Relaxed structures: Na2CaHfTe4

Biaxial strain was applied to Na2CaHfTe4 in the (001) plane. Positive strain is tensile. Indices refer to the conventional cell of the ordered crystal (P2/m). On the hexagonal axes of the simpler crystal in which Ca and Hf aren't told apart, (001) is of the type {0001}. The atoms and the rest of the lattice relaxed, so that the only stress is the imposed one.

Na2CaHfTe4 (P2/m), relaxed in rev-vdW-DF2 (VASP):
{"group": "P2/m", "cell": {"a": 7.559, "b": 4.279, "c": 7.802, "beta": 107.8}, "sites": [["Ca", "1f", 0, 0.5, 0.5], ["Hf", "1g", 0.5, 0, 0.5], ["Na", "1a", 0, 0, 0], ["Na", "1e", 0.5, 0.5, 0], ["Te", "2m", 0.2648, 0, 0.7315], ["Te", "2n", 0.2763, 0.5, 0.2762]]}

Na2CaHfTe4 (P2/m), relaxed in HISS+SOC (our DFT code):
{"group": "P2/m", "cell": {"a": 7.62, "b": 4.302, "c": 7.859, "beta": 107.8}, "sites": [["Ca", "1f", 0, 0.5, 0.5], ["Hf", "1g", 0.5, 0, 0.5], ["Na", "1a", 0, 0, 0], ["Na", "1e", 0.5, 0.5, 0], ["Te", "2m", 0.2666, 0, 0.728], ["Te", "2n", 0.2792, 0.5, 0.2793]]}

Na2CaHfTe4 (P2/m), relaxed in optB88-vdW (CP2K):
{"group": "P2/m", "cell": {"a": 7.596, "b": 4.323, "c": 7.835, "beta": 107.87}, "sites": [["Ca", "1f", 0, 0.5, 0.5], ["Hf", "1g", 0.5, 0, 0.5], ["Na", "1a", 0, 0, 0], ["Na", "1e", 0.5, 0.5, 0], ["Te", "2m", 0.2636, 0, 0.7307], ["Te", "2n", 0.2757, 0.5, 0.2761]]}

Na2CaHfTe4 (P2/m), -0.8% biaxial strain in the (001) plane, relaxed in HSE06 (our DFT code):
{"group": "P2/m", "cell": {"a": 7.552, "b": 4.268, "c": 7.894, "beta": 107.47}, "sites": [["Ca", "1f", 0, 0.5, 0.5], ["Hf", "1g", 0.5, 0, 0.5], ["Na", "1a", 0, 0, 0], ["Na", "1e", 0.5, 0.5, 0], ["Te", "2m", 0.2657, 0, 0.7297], ["Te", "2n", 0.278, 0.5, 0.2785]]}

Na2CaHfTe4 (P2/m), -0.8% biaxial strain in the (001) plane, relaxed in PBEsol (our DFT code):
{"group": "P2/m", "cell": {"a": 7.458, "b": 4.212, "c": 7.826, "beta": 107.36}, "sites": [["Ca", "1f", 0, 0.5, 0.5], ["Hf", "1g", 0.5, 0, 0.5], ["Na", "1a", 0, 0, 0], ["Na", "1e", 0.5, 0.5, 0], ["Te", "2m", 0.2644, 0, 0.7309], ["Te", "2n", 0.2771, 0.5, 0.2779]]}

Na2CaHfTe4 (P2/m), -0.8% biaxial strain in the (001) plane, relaxed in r2SCAN (our DFT code):
{"group": "P2/m", "cell": {"a": 7.552, "b": 4.275, "c": 7.87, "beta": 107.59}, "sites": [["Ca", "1f", 0, 0.5, 0.5], ["Hf", "1g", 0.5, 0, 0.5], ["Na", "1a", 0, 0, 0], ["Na", "1e", 0.5, 0.5, 0], ["Te", "2m", 0.2652, 0, 0.7306], ["Te", "2n", 0.2771, 0.5, 0.2775]]}

Na2CaHfTe4 (P2/m), -0.8% biaxial strain in the (001) plane, relaxed in rev-vdW-DF2 (VASP):
{"group": "P2/m", "cell": {"a": 7.499, "b": 4.245, "c": 7.84, "beta": 107.5}, "sites": [["Ca", "1f", 0, 0.5, 0.5], ["Hf", "1g", 0.5, 0, 0.5], ["Na", "1a", 0, 0, 0], ["Na", "1e", 0.5, 0.5, 0], ["Te", "2m", 0.2642, 0, 0.7322], ["Te", "2n", 0.2758, 0.5, 0.2762]]}

Na2CaHfTe4 (P2/m), -0.8% biaxial strain in the (001) plane, relaxed in HISS+SOC (our DFT code):
{"group": "P2/m", "cell": {"a": 7.559, "b": 4.268, "c": 7.891, "beta": 107.47}, "sites": [["Ca", "1f", 0, 0.5, 0.5], ["Hf", "1g", 0.5, 0, 0.5], ["Na", "1a", 0, 0, 0], ["Na", "1e", 0.5, 0.5, 0], ["Te", "2m", 0.2659, 0, 0.7289], ["Te", "2n", 0.2787, 0.5, 0.2793]]}

Na2CaHfTe4 (P2/m), -0.8% biaxial strain in the (001) plane, relaxed in optB88-vdW (CP2K):
{"group": "P2/m", "cell": {"a": 7.535, "b": 4.288, "c": 7.871, "beta": 107.59}, "sites": [["Ca", "1f", 0, 0.5, 0.5], ["Hf", "1g", 0.5, 0, 0.5], ["Na", "1a", 0, 0, 0], ["Na", "1e", 0.5, 0.5, 0], ["Te", "2m", 0.263, 0, 0.7314], ["Te", "2n", 0.2752, 0.5, 0.2761]]}

Na2CaHfTe4 (P2/m), -1.6% biaxial strain in the (001) plane, relaxed in HSE06 (our DFT code):
{"group": "P2/m", "cell": {"a": 7.491, "b": 4.234, "c": 7.927, "beta": 107.16}, "sites": [["Ca", "1f", 0, 0.5, 0.5], ["Hf", "1g", 0.5, 0, 0.5], ["Na", "1a", 0, 0, 0], ["Na", "1e", 0.5, 0.5, 0], ["Te", "2m", 0.265, 0, 0.7304], ["Te", "2n", 0.2775, 0.5, 0.2784]]}

Na2CaHfTe4 (P2/m), -1.6% biaxial strain in the (001) plane, relaxed in PBEsol (our DFT code):
{"group": "P2/m", "cell": {"a": 7.397, "b": 4.178, "c": 7.866, "beta": 107.05}, "sites": [["Ca", "1f", 0, 0.5, 0.5], ["Hf", "1g", 0.5, 0, 0.5], ["Na", "1a", 0, 0, 0], ["Na", "1e", 0.5, 0.5, 0], ["Te", "2m", 0.2637, 0, 0.7316], ["Te", "2n", 0.2766, 0.5, 0.2779]]}

Na2CaHfTe4 (P2/m), -1.6% biaxial strain in the (001) plane, relaxed in r2SCAN (our DFT code):
{"group": "P2/m", "cell": {"a": 7.491, "b": 4.241, "c": 7.904, "beta": 107.3}, "sites": [["Ca", "1f", 0, 0.5, 0.5], ["Hf", "1g", 0.5, 0, 0.5], ["Na", "1a", 0, 0, 0], ["Na", "1e", 0.5, 0.5, 0], ["Te", "2m", 0.2646, 0, 0.7313], ["Te", "2n", 0.2766, 0.5, 0.2774]]}

Na2CaHfTe4 (P2/m), -1.6% biaxial strain in the (001) plane, relaxed in rev-vdW-DF2 (VASP):
{"group": "P2/m", "cell": {"a": 7.438, "b": 4.211, "c": 7.879, "beta": 107.2}, "sites": [["Ca", "1f", 0, 0.5, 0.5], ["Hf", "1g", 0.5, 0, 0.5], ["Na", "1a", 0, 0, 0], ["Na", "1e", 0.5, 0.5, 0], ["Te", "2m", 0.2636, 0, 0.7328], ["Te", "2n", 0.2753, 0.5, 0.2762]]}

Na2CaHfTe4 (P2/m), -1.6% biaxial strain in the (001) plane, relaxed in HISS+SOC (our DFT code):
{"group": "P2/m", "cell": {"a": 7.498, "b": 4.233, "c": 7.924, "beta": 107.16}, "sites": [["Ca", "1f", 0, 0.5, 0.5], ["Hf", "1g", 0.5, 0, 0.5], ["Na", "1a", 0, 0, 0], ["Na", "1e", 0.5, 0.5, 0], ["Te", "2m", 0.2652, 0, 0.7296], ["Te", "2n", 0.2782, 0.5, 0.2792]]}

Na2CaHfTe4 (P2/m), -1.6% biaxial strain in the (001) plane, relaxed in optB88-vdW (CP2K):
{"group": "P2/m", "cell": {"a": 7.475, "b": 4.254, "c": 7.909, "beta": 107.31}, "sites": [["Ca", "1f", 0, 0.5, 0.5], ["Hf", "1g", 0.5, 0, 0.5], ["Na", "1a", 0, 0, 0], ["Na", "1e", 0.5, 0.5, 0], ["Te", "2m", 0.2625, 0, 0.732], ["Te", "2n", 0.2747, 0.5, 0.2762]]}

Na2CaHfTe4 (P2/m), -2.4% biaxial strain in the (001) plane, relaxed in HSE06 (our DFT code):
{"group": "P2/m", "cell": {"a": 7.431, "b": 4.199, "c": 7.962, "beta": 106.86}, "sites": [["Ca", "1f", 0, 0.5, 0.5], ["Hf", "1g", 0.5, 0, 0.5], ["Na", "1a", 0, 0, 0], ["Na", "1e", 0.5, 0.5, 0], ["Te", "2m", 0.2643, 0, 0.7312], ["Te", "2n", 0.277, 0.5, 0.2783]]}

Na2CaHfTe4 (P2/m), -2.4% biaxial strain in the (001) plane, relaxed in PBEsol (our DFT code):
{"group": "P2/m", "cell": {"a": 7.337, "b": 4.144, "c": 7.907, "beta": 106.74}, "sites": [["Ca", "1f", 0, 0.5, 0.5], ["Hf", "1g", 0.5, 0, 0.5], ["Na", "1a", 0, 0, 0], ["Na", "1e", 0.5, 0.5, 0], ["Te", "2m", 0.2631, 0, 0.7323], ["Te", "2n", 0.276, 0.5, 0.2778]]}

Na2CaHfTe4 (P2/m), -2.4% biaxial strain in the (001) plane, relaxed in r2SCAN (our DFT code):
{"group": "P2/m", "cell": {"a": 7.43, "b": 4.206, "c": 7.94, "beta": 107.0}, "sites": [["Ca", "1f", 0, 0.5, 0.5], ["Hf", "1g", 0.5, 0, 0.5], ["Na", "1a", 0, 0, 0], ["Na", "1e", 0.5, 0.5, 0], ["Te", "2m", 0.2639, 0, 0.732], ["Te", "2n", 0.2761, 0.5, 0.2774]]}

Na2CaHfTe4 (P2/m), -2.4% biaxial strain in the (001) plane, relaxed in rev-vdW-DF2 (VASP):
{"group": "P2/m", "cell": {"a": 7.378, "b": 4.177, "c": 7.919, "beta": 106.91}, "sites": [["Ca", "1f", 0, 0.5, 0.5], ["Hf", "1g", 0.5, 0, 0.5], ["Na", "1a", 0, 0, 0], ["Na", "1e", 0.5, 0.5, 0], ["Te", "2m", 0.2629, 0, 0.7334], ["Te", "2n", 0.2748, 0.5, 0.2761]]}

Na2CaHfTe4 (P2/m), -2.4% biaxial strain in the (001) plane, relaxed in HISS+SOC (our DFT code):
{"group": "P2/m", "cell": {"a": 7.437, "b": 4.199, "c": 7.958, "beta": 106.86}, "sites": [["Ca", "1f", 0, 0.5, 0.5], ["Hf", "1g", 0.5, 0, 0.5], ["Na", "1a", 0, 0, 0], ["Na", "1e", 0.5, 0.5, 0], ["Te", "2m", 0.2645, 0, 0.7304], ["Te", "2n", 0.2776, 0.5, 0.2792]]}

Na2CaHfTe4 (P2/m), -2.4% biaxial strain in the (001) plane, relaxed in optB88-vdW (CP2K):
{"group": "P2/m", "cell": {"a": 7.414, "b": 4.219, "c": 7.946, "beta": 107.03}, "sites": [["Ca", "1f", 0, 0.5, 0.5], ["Hf", "1g", 0.5, 0, 0.5], ["Na", "1a", 0, 0, 0], ["Na", "1e", 0.5, 0.5, 0], ["Te", "2m", 0.2618, 0, 0.7327], ["Te", "2n", 0.2742, 0.5, 0.2762]]}

Na2CaHfTe4 (P2/m), -2.4% biaxial strain in the (001) plane, other dimensions held, relaxed in HSE06 (our DFT code):
{"group": "P2/m", "cell": {"a": 7.43, "b": 4.199, "c": 7.843, "beta": 107.39}, "sites": [["Ca", "1f", 0, 0.5, 0.5], ["Hf", "1g", 0.5, 0, 0.5], ["Na", "1a", 0, 0, 0], ["Na", "1e", 0.5, 0.5, 0], ["Te", "2m", 0.2652, 0, 0.733], ["Te", "2n", 0.2752, 0.5, 0.2754]]}

Na2CaHfTe4 (P2/m), -2.4% biaxial strain in the (001) plane, other dimensions held, relaxed in PBEsol (our DFT code):
{"group": "P2/m", "cell": {"a": 7.337, "b": 4.144, "c": 7.77, "beta": 107.28}, "sites": [["Ca", "1f", 0, 0.5, 0.5], ["Hf", "1g", 0.5, 0, 0.5], ["Na", "1a", 0, 0, 0], ["Na", "1e", 0.5, 0.5, 0], ["Te", "2m", 0.2638, 0, 0.7344], ["Te", "2n", 0.2741, 0.5, 0.2745]]}

Na2CaHfTe4 (P2/m), -2.4% biaxial strain in the (001) plane, other dimensions held, relaxed in r2SCAN (our DFT code):
{"group": "P2/m", "cell": {"a": 7.43, "b": 4.206, "c": 7.819, "beta": 107.5}, "sites": [["Ca", "1f", 0, 0.5, 0.5], ["Hf", "1g", 0.5, 0, 0.5], ["Na", "1a", 0, 0, 0], ["Na", "1e", 0.5, 0.5, 0], ["Te", "2m", 0.2647, 0, 0.7338], ["Te", "2n", 0.2744, 0.5, 0.2744]]}

Na2CaHfTe4 (P2/m), -2.4% biaxial strain in the (001) plane, other dimensions held, relaxed in rev-vdW-DF2 (VASP):
{"group": "P2/m", "cell": {"a": 7.378, "b": 4.177, "c": 7.785, "beta": 107.41}, "sites": [["Ca", "1f", 0, 0.5, 0.5], ["Hf", "1g", 0.5, 0, 0.5], ["Na", "1a", 0, 0, 0], ["Na", "1e", 0.5, 0.5, 0], ["Te", "2m", 0.2636, 0, 0.7354], ["Te", "2n", 0.273, 0.5, 0.273]]}

Na2CaHfTe4 (P2/m), -2.4% biaxial strain in the (001) plane, other dimensions held, relaxed in HISS+SOC (our DFT code):
{"group": "P2/m", "cell": {"a": 7.437, "b": 4.199, "c": 7.842, "beta": 107.39}, "sites": [["Ca", "1f", 0, 0.5, 0.5], ["Hf", "1g", 0.5, 0, 0.5], ["Na", "1a", 0, 0, 0], ["Na", "1e", 0.5, 0.5, 0], ["Te", "2m", 0.2654, 0, 0.7321], ["Te", "2n", 0.2758, 0.5, 0.2762]]}

Na2CaHfTe4 (P2/m), -2.4% biaxial strain in the (001) plane, other dimensions held, relaxed in optB88-vdW (CP2K):
{"group": "P2/m", "cell": {"a": 7.414, "b": 4.219, "c": 7.817, "beta": 107.47}, "sites": [["Ca", "1f", 0, 0.5, 0.5], ["Hf", "1g", 0.5, 0, 0.5], ["Na", "1a", 0, 0, 0], ["Na", "1e", 0.5, 0.5, 0], ["Te", "2m", 0.2624, 0, 0.7346], ["Te", "2n", 0.2727, 0.5, 0.2733]]}
